Relaxed structures: Zr2InAl

Biaxial strain was applied to Zr2InAl in the (100) plane. Positive strain is tensile. The atoms and the rest of the lattice relaxed, so that the only stress is the imposed one.

Zr2InAl (P4/mmm), relaxed in SCAN (VASP):
{"group": "P4/mmm", "cell": {"a": 3.068, "c": 8.66}, "sites": [["Al", "1d", 0.5, 0.5, 0.5], ["In", "1c", 0.5, 0.5, 0], ["Zr", "2g", 0, 0, 0.2674]]}

Zr2InAl (P4/mmm), relaxed in HISS (our DFT code):
{"group": "P4/mmm", "cell": {"a": 3.061, "c": 8.733}, "sites": [["Al", "1d", 0.5, 0.5, 0.5], ["In", "1c", 0.5, 0.5, 0], ["Zr", "2g", 0, 0, 0.2695]]}

Zr2InAl (P4/mmm), relaxed in HSE06 (our DFT code):
{"group": "P4/mmm", "cell": {"a": 3.065, "c": 8.74}, "sites": [["Al", "1d", 0.5, 0.5, 0.5], ["In", "1c", 0.5, 0.5, 0], ["Zr", "2g", 0, 0, 0.27]]}

Zr2InAl (P4/mmm), -1% biaxial strain in the (100) plane, relaxed in r2SCAN (our DFT code):
{"group": "Pmmm", "cell": {"a": 3.042, "b": 3.095, "c": 8.619}, "sites": [["Al", "1h", 0.5, 0.5, 0.5], ["In", "1f", 0.5, 0.5, 0], ["Zr", "2q", 0, 0, 0.2685]]}

Zr2InAl (P4/mmm), -1% biaxial strain in the (100) plane, relaxed in PBEsol (our DFT code):
{"group": "Pmmm", "cell": {"a": 3.015, "b": 3.072, "c": 8.531}, "sites": [["Al", "1h", 0.5, 0.5, 0.5], ["In", "1f", 0.5, 0.5, 0], ["Zr", "2q", 0, 0, 0.2682]]}

Zr2InAl (P4/mmm), -1% biaxial strain in the (100) plane, relaxed in SCAN (VASP):
{"group": "Pmmm", "cell": {"a": 3.038, "b": 3.09, "c": 8.573}, "sites": [["Al", "1h", 0.5, 0.5, 0.5], ["In", "1f", 0.5, 0.5, 0], ["Zr", "2q", 0, 0, 0.2674]]}

Zr2InAl (P4/mmm), -1% biaxial strain in the (100) plane, relaxed in HISS (our DFT code):
{"group": "Pmmm", "cell": {"a": 3.031, "b": 3.078, "c": 8.644}, "sites": [["Al", "1h", 0.5, 0.5, 0.5], ["In", "1f", 0.5, 0.5, 0], ["Zr", "2q", 0, 0, 0.2691]]}

Zr2InAl (P4/mmm), -1% biaxial strain in the (100) plane, relaxed in HSE06 (our DFT code):
{"group": "Pmmm", "cell": {"a": 3.034, "b": 3.087, "c": 8.652}, "sites": [["Al", "1h", 0.5, 0.5, 0.5], ["In", "1f", 0.5, 0.5, 0], ["Zr", "2q", 0, 0, 0.2695]]}

Zr2InAl (P4/mmm), -1% biaxial strain in the (100) plane, relaxed in LDA (CP2K):
{"group": "Pmmm", "cell": {"a": 2.987, "b": 3.043, "c": 8.456}, "sites": [["Al", "1h", 0.5, 0.5, 0.5], ["In", "1f", 0.5, 0.5, 0], ["Zr", "2q", 0, 0, 0.2685]]}

Zr2InAl (P4/mmm), -0.5% biaxial strain in the (100) plane, relaxed in r2SCAN (our DFT code):
{"group": "Pmmm", "cell": {"a": 3.058, "b": 3.083, "c": 8.662}, "sites": [["Al", "1h", 0.5, 0.5, 0.5], ["In", "1f", 0.5, 0.5, 0], ["Zr", "2q", 0, 0, 0.2684]]}

Zr2InAl (P4/mmm), -0.5% biaxial strain in the (100) plane, relaxed in PBEsol (our DFT code):
{"group": "Pmmm", "cell": {"a": 3.031, "b": 3.059, "c": 8.574}, "sites": [["Al", "1h", 0.5, 0.5, 0.5], ["In", "1f", 0.5, 0.5, 0], ["Zr", "2q", 0, 0, 0.2682]]}

Zr2InAl (P4/mmm), -0.5% biaxial strain in the (100) plane, relaxed in SCAN (VASP):
{"group": "Pmmm", "cell": {"a": 3.053, "b": 3.079, "c": 8.617}, "sites": [["Al", "1h", 0.5, 0.5, 0.5], ["In", "1f", 0.5, 0.5, 0], ["Zr", "2q", 0, 0, 0.2674]]}

Zr2InAl (P4/mmm), -0.5% biaxial strain in the (100) plane, relaxed in HISS (our DFT code):
{"group": "Pmmm", "cell": {"a": 3.046, "b": 3.069, "c": 8.688}, "sites": [["Al", "1h", 0.5, 0.5, 0.5], ["In", "1f", 0.5, 0.5, 0], ["Zr", "2q", 0, 0, 0.2693]]}

Zr2InAl (P4/mmm), -0.5% biaxial strain in the (100) plane, relaxed in HSE06 (our DFT code):
{"group": "Pmmm", "cell": {"a": 3.05, "b": 3.074, "c": 8.696}, "sites": [["Al", "1h", 0.5, 0.5, 0.5], ["In", "1f", 0.5, 0.5, 0], ["Zr", "2q", 0, 0, 0.2698]]}

Zr2InAl (P4/mmm), -0.5% biaxial strain in the (100) plane, relaxed in LDA (CP2K):
{"group": "Pmmm", "cell": {"a": 3.002, "b": 3.03, "c": 8.499}, "sites": [["Al", "1h", 0.5, 0.5, 0.5], ["In", "1f", 0.5, 0.5, 0], ["Zr", "2q", 0, 0, 0.2685]]}

Zr2InAl (P4/mmm), +0.5% biaxial strain in the (100) plane, relaxed in r2SCAN (our DFT code):
{"group": "Pmmm", "cell": {"a": 3.064, "b": 3.089, "c": 8.749}, "sites": [["Al", "1h", 0.5, 0.5, 0.5], ["In", "1f", 0.5, 0.5, 0], ["Zr", "2q", 0, 0, 0.2686]]}

Zr2InAl (P4/mmm), +0.5% biaxial strain in the (100) plane, relaxed in PBEsol (our DFT code):
{"group": "Pmmm", "cell": {"a": 3.034, "b": 3.061, "c": 8.66}, "sites": [["Al", "1h", 0.5, 0.5, 0.5], ["In", "1f", 0.5, 0.5, 0], ["Zr", "2q", 0, 0, 0.2683]]}

Zr2InAl (P4/mmm), +0.5% biaxial strain in the (100) plane, relaxed in SCAN (VASP):
{"group": "Pmmm", "cell": {"a": 3.059, "b": 3.084, "c": 8.703}, "sites": [["Al", "1h", 0.5, 0.5, 0.5], ["In", "1f", 0.5, 0.5, 0], ["Zr", "2q", 0, 0, 0.2674]]}

Zr2InAl (P4/mmm), +0.5% biaxial strain in the (100) plane, relaxed in HISS (our DFT code):
{"group": "Pmmm", "cell": {"a": 3.055, "b": 3.077, "c": 8.775}, "sites": [["Al", "1h", 0.5, 0.5, 0.5], ["In", "1f", 0.5, 0.5, 0], ["Zr", "2q", 0, 0, 0.2696]]}

Zr2InAl (P4/mmm), +0.5% biaxial strain in the (100) plane, relaxed in HSE06 (our DFT code):
{"group": "Pmmm", "cell": {"a": 3.056, "b": 3.08, "c": 8.783}, "sites": [["Al", "1h", 0.5, 0.5, 0.5], ["In", "1f", 0.5, 0.5, 0], ["Zr", "2q", 0, 0, 0.2702]]}

Zr2InAl (P4/mmm), +0.5% biaxial strain in the (100) plane, relaxed in LDA (CP2K):
{"group": "Pmmm", "cell": {"a": 3.005, "b": 3.032, "c": 8.584}, "sites": [["Al", "1h", 0.5, 0.5, 0.5], ["In", "1f", 0.5, 0.5, 0], ["Zr", "2q", 0, 0, 0.2685]]}

Zr2InAl (P4/mmm), +1% biaxial strain in the (100) plane, relaxed in r2SCAN (our DFT code):
{"group": "Pmmm", "cell": {"a": 3.055, "b": 3.104, "c": 8.793}, "sites": [["Al", "1h", 0.5, 0.5, 0.5], ["In", "1f", 0.5, 0.5, 0], ["Zr", "2q", 0, 0, 0.2687]]}

Zr2InAl (P4/mmm), +1% biaxial strain in the (100) plane, relaxed in PBEsol (our DFT code):
{"group": "Pmmm", "cell": {"a": 3.024, "b": 3.076, "c": 8.703}, "sites": [["Al", "1h", 0.5, 0.5, 0.5], ["In", "1f", 0.5, 0.5, 0], ["Zr", "2q", 0, 0, 0.2684]]}

Zr2InAl (P4/mmm), +1% biaxial strain in the (100) plane, relaxed in SCAN (VASP):
{"group": "Pmmm", "cell": {"a": 3.05, "b": 3.099, "c": 8.747}, "sites": [["Al", "1h", 0.5, 0.5, 0.5], ["In", "1f", 0.5, 0.5, 0], ["Zr", "2q", 0, 0, 0.2675]]}

Zr2InAl (P4/mmm), +1% biaxial strain in the (100) plane, relaxed in HISS (our DFT code):
{"group": "Pmmm", "cell": {"a": 3.048, "b": 3.092, "c": 8.819}, "sites": [["Al", "1h", 0.5, 0.5, 0.5], ["In", "1f", 0.5, 0.5, 0], ["Zr", "2q", 0, 0, 0.2697]]}

Zr2InAl (P4/mmm), +1% biaxial strain in the (100) plane, relaxed in HSE06 (our DFT code):
{"group": "Pmmm", "cell": {"a": 3.048, "b": 3.096, "c": 8.827}, "sites": [["Al", "1h", 0.5, 0.5, 0.5], ["In", "1f", 0.5, 0.5, 0], ["Zr", "2q", 0, 0, 0.2703]]}

Zr2InAl (P4/mmm), +1% biaxial strain in the (100) plane, relaxed in LDA (CP2K):
{"group": "Pmmm", "cell": {"a": 2.995, "b": 3.047, "c": 8.627}, "sites": [["Al", "1h", 0.5, 0.5, 0.5], ["In", "1f", 0.5, 0.5, 0], ["Zr", "2q", 0, 0, 0.2686]]}

Zr2InAl (P4/mmm), +1% biaxial strain in the (100) plane, other dimensions held, relaxed in r2SCAN (our DFT code):
{"group": "Pmmm", "cell": {"a": 3.073, "b": 3.104, "c": 8.793}, "sites": [["Al", "1h", 0.5, 0.5, 0.5], ["In", "1f", 0.5, 0.5, 0], ["Zr", "2q", 0, 0, 0.2687]]}

Zr2InAl (P4/mmm), +1% biaxial strain in the (100) plane, other dimensions held, relaxed in PBEsol (our DFT code):
{"group": "Pmmm", "cell": {"a": 3.046, "b": 3.076, "c": 8.703}, "sites": [["Al", "1h", 0.5, 0.5, 0.5], ["In", "1f", 0.5, 0.5, 0], ["Zr", "2q", 0, 0, 0.2684]]}

Zr2InAl (P4/mmm), +1% biaxial strain in the (100) plane, other dimensions held, relaxed in SCAN (VASP):
{"group": "Pmmm", "cell": {"a": 3.068, "b": 3.099, "c": 8.747}, "sites": [["Al", "1h", 0.5, 0.5, 0.5], ["In", "1f", 0.5, 0.5, 0], ["Zr", "2q", 0, 0, 0.2675]]}

Zr2InAl (P4/mmm), +1% biaxial strain in the (100) plane, other dimensions held, relaxed in HISS (our DFT code):
{"group": "Pmmm", "cell": {"a": 3.061, "b": 3.092, "c": 8.819}, "sites": [["Al", "1h", 0.5, 0.5, 0.5], ["In", "1f", 0.5, 0.5, 0], ["Zr", "2q", 0, 0, 0.2698]]}

Zr2InAl (P4/mmm), +1% biaxial strain in the (100) plane, other dimensions held, relaxed in HSE06 (our DFT code):
{"group": "Pmmm", "cell": {"a": 3.065, "b": 3.096, "c": 8.827}, "sites": [["Al", "1h", 0.5, 0.5, 0.5], ["In", "1f", 0.5, 0.5, 0], ["Zr", "2q", 0, 0, 0.2704]]}

Zr2InAl (P4/mmm), +1% biaxial strain in the (100) plane, other dimensions held, relaxed in LDA (CP2K):
{"group": "Pmmm", "cell": {"a": 3.017, "b": 3.047, "c": 8.627}, "sites": [["Al", "1h", 0.5, 0.5, 0.5], ["In", "1f", 0.5, 0.5, 0], ["Zr", "2q", 0, 0, 0.2686]]}
